Computed properties of TaVNb2C2N2 (Pm)

TaVNb2C2N2 was built from TaNbCN (Pm; itself made from NbN by substitution) by making a 1 + 1 superlattice of Ta and V (100) planes (on the ordered crystal's own axes).

Method
VASP relaxed the cell in PBEsol, with PBE PAW potentials (C, N, V_sv, Nb_sv, Ta_pv), a 520 eV cutoff, Gaussian smearing of 0.1 eV. A copy was also relaxed with the machine-learned potential MACE-MPA-0 and LAK (VASP).

Computing times, on virtual CPUs of a shared server
Method | k-points | One run
PBEsol (VASP) | 13×7×6 | 3.6 min on 2 CPUs
LAK (VASP) | 13×7×6 | 2.6 min on 8 CPUs
MACE-MPA-0 | n/a | under 1 s on 1 CPU
One run is the wall time to compute the 8-atom cell from scratch, at fixed geometry with those k-points, plus any analysis of its bands, orbitals and charges, which differs between methods.

The density of states is a broadened average over interpolated bands, and can be 20% or more from the value at the Fermi level itself. The formation energy's elemental references include diamond-cubic C.

Structure
The crystal is monoclinic (Pm). Its primitive cell in extended XYZ format, in Å:
8
Lattice="0 2.8049 0 0.0009 0 5.0632 5.8696 0 0.0018" pbc="T T T"
C 3.002 0 3.398
C 5.809 0 3.393
N 1.45 0 0.87
N 4.415 0 0.804
Nb 1.471 1.402 4.215
Nb 2.96 1.402 1.69
V 4.404 1.402 4.198
Ta 5.84 1.402 1.696

Stability
At 0 K, MACE-MPA-0 finds no imaginary vibration in a supercell of 32 atoms.

Properties
Method | Formation energy (eV/atom) | Volume per atom (Å³) | Bulk modulus (GPa) | Density of states within 0.4 eV of E_F (states/eV per atom)
PBEsol | −0.778 | 10.42 | n/a | 0.56
MACE-MPA-0 | −0.609 | 10.76 | 318 | n/a
LAK | n/a | 10.91 | n/a | 0.56

It has no band gap in PBEsol, and the states at the Fermi level are mainly Nb d and V d.